Relaxed structures: BaCu3Ga4

One point defect at a time was put into BaCu3Ga4: Cu vacancy (5-fold site); Cu vacancy (8-fold site); Ba interstitial. The perfect cell has 32 atoms. Its lattice was held, and the atoms relaxed.

BaCu3Ga4 (P4/mmm), relaxed in PBE (GPAW):
{"group": "P4/mmm", "cell": {"a": 4.34, "c": 8.277}, "sites": [["Ba", "1b", 0, 0, 0.5], ["Cu", "1a", 0, 0, 0], ["Cu", "2h", 0.5, 0.5, 0.3367], ["Ga", "4i", 0, 0.5, 0.1671]]}

A neutral Cu vacancy (5-fold site) in BaCu3Ga4 (P4/mmm), 32-atom cell, relaxed in PBE (GPAW):
{"group": "I4mm", "cell": {"a": 8.68, "c": 16.555}, "sites": [["Ba", "8c", 0.2437, 0.2437, 0.4987], ["Cu", "2a", 0, 0, 0.0748], ["Cu", "2a", 0, 0, 0.6159], ["Cu", "2a", 0, 0, 0.9208], ["Cu", "4b", 0, 0.5, 0.077], ["Cu", "4b", 0, 0.5, 0.4169], ["Cu", "8c", 0.2479, 0.2479, 0.2494], ["Ga", "8d", 0, 0.2464, 0.8343], ["Ga", "8d", 0, 0.2465, 0.1626], ["Ga", "8d", 0, 0.2512, 0.3308], ["Ga", "8d", 0, 0.2701, 0.6696]]}

A neutral Cu vacancy (8-fold site) in BaCu3Ga4 (P4/mmm), 32-atom cell, relaxed in PBE (GPAW):
{"group": "I4/mmm", "cell": {"a": 8.68, "c": 16.555}, "sites": [["Ba", "4d", 0, 0.5, 0.25], ["Ba", "4e", 0, 0, 0.2533], ["Cu", "2b", 0, 0, 0.5], ["Cu", "4c", 0, 0.5, 0], ["Cu", "16m", 0.2478, 0.2478, 0.1667], ["Ga", "16n", 0, 0.2388, 0.0801], ["Ga", "16n", 0, 0.2511, 0.4168]]}

A neutral Ba interstitial in BaCu3Ga4 (P4/mmm), 32-atom cell, relaxed in PBE (GPAW):
{"group": "C2/m", "cell": {"a": 12.276, "b": 12.276, "c": 10.305, "beta": 126.56}, "sites": [["Ba", "2d", 0, 0.5, 0.5], ["Ba", "4f", 0.25, 0.25, 0.5], ["Ba", "4i", 0.1083, 0, 0.4606], ["Cu", "4g", 0, 0.3124, 0], ["Cu", "4i", 0.0805, 0.5, 0.167], ["Cu", "4i", 0.0876, 0, 0.1533], ["Cu", "4i", 0.196, 0, 0.0038], ["Cu", "8j", 0.0685, 0.2357, 0.6461], ["Ga", "8j", 0.0382, 0.163, 0.8542], ["Ga", "8j", 0.0734, 0.3784, 0.8276], ["Ga", "8j", 0.2138, 0.1626, 0.178], ["Ga", "8j", 0.2446, 0.3864, 0.1638]]}
